Crystal record: Ti4HfC4 (I4/m)

This crystal was built from Ti4NbC4 (I4/m) by replacing Nb by Hf.

We optimised the atoms and lattice with plane-wave r2SCAN in our DFT code, keeping the symmetry. For comparison we relaxed it with the hybrid HSE06 (our DFT code), PBEsol (our DFT code) and the machine-learned potential MACE-MPA-0.

Computing times, on virtual CPUs of a shared AMD EPYC server
Method | k-points | One run
r2SCAN (our DFT code) | 8×8×8 | 63 s on 1 CPU
PBEsol (our DFT code) | 8×8×8 | 33 s on 1 CPU
OFR2 (VASP) | 8×8×8 | not given
r2SCAN+SOC (our DFT code) | 8×8×8 | 79 s on 2 CPUs
HSE06 (our DFT code) | 8×8×8 | 37 s on 8 CPUs
MACE-MPA-0 | n/a | under 1 s on 1 CPU
One run is the wall time to compute the 9-atom cell from scratch, at fixed geometry with those k-points, plus any analysis of its bands, orbitals and charges, which differs between methods.

The formation energy's elemental references include diamond-cubic C. HSE06 tends to make a metal's bands too wide and its moments too large, so a GGA is often nearer to measurement. The density of states is a broadened average over interpolated bands, and can be 20% or more from the value at the Fermi level itself.

The crystal is tetragonal (I4/m). Its primitive cell in extended XYZ format, in Å:
9
Lattice="-3.5129 3.5129 2.1517 3.5129 -3.5129 2.1517 3.5129 3.5129 -2.1517" pbc="T T T"
C 4.9 0.718 0
C -1.387 2.795 2.152
C 0.718 2.126 0
C 2.795 1.387 2.152
Ti 2.725 1.278 0
Ti 0.788 2.235 2.152
Ti 1.278 4.301 0
Ti 2.235 -0.788 2.152
Hf 0 0 0

At 0 K, r2SCAN finds no imaginary vibration at the zone centre.

Property | r2SCAN | HSE06 | PBEsol | MACE-MPA-0
Formation energy (eV/atom) | −0.996 | −0.980 | −0.889 | −0.861
Volume per atom (Å³) | 11.80 | 11.65 | 11.53 | 11.76
Bulk modulus (GPa) | n/a | n/a | 217 | 225
Density of states at E_F (states/eV per atom) | 0.27 | 0.21 | 0.28 | n/a
Shear modulus (GPa) | n/a | n/a | 160 | 153
Debye temperature from elasticity (K) | n/a | n/a | 713 | 699
Highest phonon at Γ (cm⁻¹) | 652 | 670 | 652 | 645

It has no band gap in r2SCAN, and the states at the Fermi level are mainly Ti d. It has none in HSE06 either. The tight-binding model GFN1-xTB disagrees on the shear modulus, giving 96 GPa.